Relaxed structures: MgZnO2

In MgZnO2, every Zn atom was replaced by Cu or Sn. Each began in the structure of MgZnO2, and the atoms and the lattice relaxed within its symmetry.

MgZnO2 (R3m), relaxed in LDA (SIESTA):
{"group": "R3m", "cell": {"a": 3.211, "c": 15.536}, "sites": [["Mg", "3a", 0, 0, 0.0015], ["O", "3a", 0, 0, 0.3742], ["O", "3a", 0, 0, 0.8747], ["Zn", "3a", 0, 0, 0.4996]]}

MgCuO2 (R3m), relaxed in PBEsol (VASP):
{"group": "R3m", "cell": {"a": 3.208, "c": 15.497}, "sites": [["Cu", "3a", 0, 0, 0.5021], ["Mg", "3a", 0, 0, 0.0029], ["O", "3a", 0, 0, 0.3725], ["O", "3a", 0, 0, 0.8725]]}

MgCuO2 (R3m), relaxed in LDA (SIESTA):
{"group": "R3m", "cell": {"a": 3.194, "c": 15.33}, "sites": [["Cu", "3a", 0, 0, 0.5022], ["Mg", "3a", 0, 0, 0.0029], ["O", "3a", 0, 0, 0.373], ["O", "3a", 0, 0, 0.872]]}

MgSnO2 (R3m), unstable to distortion according to a learned potential, relaxed in r2SCAN (VASP) (doubtful):
{"group": "R3m", "cell": {"a": 3.3, "c": 19.57}, "sites": [["Mg", "3a", 0, 0, 0.9987], ["O", "3a", 0, 0, 0.1066], ["O", "3a", 0, 0, 0.6467], ["Sn", "3a", 0, 0, 0.4979]]}

MgSnO2 (R3m), unstable to distortion according to a learned potential, relaxed in PBEsol (VASP):
{"group": "R3m", "cell": {"a": 3.296, "c": 18.962}, "sites": [["Mg", "3a", 0, 0, 0.9987], ["O", "3a", 0, 0, 0.1072], ["O", "3a", 0, 0, 0.6407], ["Sn", "3a", 0, 0, 0.5034]]}

MgSnO2 (R3m), unstable to distortion according to a learned potential, relaxed in LDA (SIESTA):
{"group": "R3m", "cell": {"a": 3.29, "c": 18.814}, "sites": [["Mg", "3a", 0, 0, 0.0008], ["O", "3a", 0, 0, 0.3612], ["O", "3a", 0, 0, 0.893], ["Sn", "3a", 0, 0, 0.4951]]}

MgSnO2 (R3m), held on the lattice of MgZnO2, relaxed in r2SCAN (VASP):
{"group": "R3m", "cell": {"a": 3.229, "c": 15.721}, "sites": [["Mg", "3a", 0, 0, 0.0111], ["O", "3a", 0, 0, 0.3542], ["O", "3a", 0, 0, 0.8926], ["Sn", "3a", 0, 0, 0.4921]]}

MgSnO2 (R3m), held on the lattice of MgZnO2, relaxed in PBEsol (VASP):
{"group": "R3m", "cell": {"a": 3.234, "c": 15.708}, "sites": [["Mg", "3a", 0, 0, 0.0114], ["O", "3a", 0, 0, 0.3537], ["O", "3a", 0, 0, 0.8923], ["Sn", "3a", 0, 0, 0.4926]]}

MgSnO2 (R3m), held on the lattice of MgZnO2, relaxed in LDA (SIESTA):
{"group": "R3m", "cell": {"a": 3.211, "c": 15.537}, "sites": [["Mg", "3a", 0, 0, 0.0129], ["O", "3a", 0, 0, 0.3511], ["O", "3a", 0, 0, 0.8933], ["Sn", "3a", 0, 0, 0.4927]]}
